Relaxed structures: Fe2Si

In Fe2Si, one Si atom in 12 was replaced by Al, Ga or As. All runs used one cell of 36 atoms, in which the atoms and the lattice relaxed.

Al substituting for Si in Fe2Si (P-3m1), 1 in 12, spin-polarized, relaxed in PBEsol:
{"group": "P31m", "cell": {"a": 6.738, "c": 9.559}, "sites": [["Al", "1a", 0, 0, 0.3377], ["Fe", "1a", 0, 0, 0.0821], ["Fe", "1a", 0, 0, 0.5935], ["Fe", "2b", "1/3", "2/3", 0.0877], ["Fe", "2b", "1/3", "2/3", 0.5893], ["Fe", "3c", 0, 0.3329, 0.9112], ["Fe", "3c", 0, 0.3392, 0.414], ["Fe", "3c", 0, 0.6598, 0.2483], ["Fe", "3c", 0, 0.6651, 0.9996], ["Fe", "3c", 0, 0.6656, 0.7502], ["Fe", "3c", 0, 0.6696, 0.4997], ["Si", "1a", 0, 0, 0.8386], ["Si", "2b", "1/3", "2/3", 0.3401], ["Si", "2b", "1/3", "2/3", 0.8399], ["Si", "3c", 0, 0.3295, 0.1612], ["Si", "3c", 0, 0.3339, 0.6606]]}

Ga substituting for Si in Fe2Si (P-3m1), 1 in 12, spin-polarized, relaxed in PBEsol:
{"group": "P31m", "cell": {"a": 6.741, "c": 9.566}, "sites": [["Fe", "1a", 0, 0, 0.4046], ["Fe", "1a", 0, 0, 0.9167], ["Fe", "2b", "1/3", "2/3", 0.4108], ["Fe", "2b", "1/3", "2/3", 0.9129], ["Fe", "3c", 0, 0.3334, 0.0891], ["Fe", "3c", 0, 0.34, 0.5863], ["Fe", "3c", 0, 0.6606, 0.7519], ["Fe", "3c", 0, 0.6656, 0.2497], ["Fe", "3c", 0, 0.6661, 0.0003], ["Fe", "3c", 0, 0.669, 0.5002], ["Ga", "1a", 0, 0, 0.6583], ["Si", "1a", 0, 0, 0.1603], ["Si", "2b", "1/3", "2/3", 0.1604], ["Si", "2b", "1/3", "2/3", 0.6603], ["Si", "3c", 0, 0.3318, 0.8401], ["Si", "3c", 0, 0.3341, 0.3395]]}

As substituting for Si in Fe2Si (P-3m1), 1 in 12, spin-polarized, relaxed in PBEsol:
{"group": "P31m", "cell": {"a": 6.741, "c": 9.586}, "sites": [["As", "1a", 0, 0, 0.6579], ["Fe", "1a", 0, 0, 0.4094], ["Fe", "1a", 0, 0, 0.91], ["Fe", "2b", "1/3", "2/3", 0.4111], ["Fe", "2b", "1/3", "2/3", 0.9123], ["Fe", "3c", 0, 0.3334, 0.5889], ["Fe", "3c", 0, 0.3338, 0.0893], ["Fe", "3c", 0, 0.6628, 0.498], ["Fe", "3c", 0, 0.6665, 0.7501], ["Fe", "3c", 0, 0.6669, 0.2497], ["Fe", "3c", 0, 0.6678, 0.0003], ["Si", "1a", 0, 0, 0.1592], ["Si", "2b", "1/3", "2/3", 0.1602], ["Si", "2b", "1/3", "2/3", 0.6604], ["Si", "3c", 0, 0.333, 0.3394], ["Si", "3c", 0, 0.3379, 0.843]]}
